Computed properties of ZrWC2 (P-6m2)

The starting structure is that of NbN (P6_3/mmc), with Nb replaced by equal parts of Zr and W and N replaced by C in one ordered arrangement.

Method
We optimised the atoms and lattice with plane-wave PBEsol, keeping the symmetry. For comparison we relaxed it with the machine-learned potential MACE-MPA-0.

Computing times, on virtual CPUs of a shared Intel Xeon (Granite Rapids) server
Method | k-points | One run
PBEsol | 13×13×6 | 24 s on 1 CPU
r2SCAN | 13×13×6 | 20 s on 1 CPU
MACE-MPA-0 | n/a | under 1 s on 1 CPU
One run is the wall time to compute the 4-atom cell from scratch, at fixed geometry with those k-points, plus any analysis of its bands, orbitals and charges, which differs between methods.

The density of states is a broadened average over interpolated bands, and can be 20% or more from the value at the Fermi level itself. The formation energy's elemental references include diamond-cubic C. The Fermi velocity is from interpolated bands, which at times puts it 10 to 20% too low.

Structure
The crystal is hexagonal (P-6m2). Its primitive cell in extended XYZ format, in Å:
4
Lattice="3.0967 0 0 -1.5484 2.6818 0 0 0 5.3908" pbc="T T T"
C 0 0 1.46
C 0 0 3.93
Zr 0 1.788 0
W 1.548 0.894 2.695

Stability
At 0 K, PBEsol finds no imaginary vibration at the zone centre.

Properties
Property | Method and value
Formation energy (eV/atom) | PBEsol gives −0.467, MACE-MPA-0 gives −0.436
Volume per atom (Å³) | PBEsol gives 11.19, MACE-MPA-0 gives 11.24
Bulk modulus (GPa) | PBEsol gives 309, MACE-MPA-0 gives 301
Density of states at E_F (states/eV per atom) | PBEsol gives 0.18
Shear modulus (GPa) | PBEsol gives 162, MACE-MPA-0 gives 140
Debye temperature from elasticity (K) | PBEsol gives 566, MACE-MPA-0 gives 528
Highest phonon at Γ (cm⁻¹) | PBEsol gives 747, MACE-MPA-0 gives 562
Mean Fermi velocity (10⁵ m/s) | PBEsol gives 5.0

It has no band gap in PBEsol, and the states at the Fermi level are mainly Zr d, C p and W d.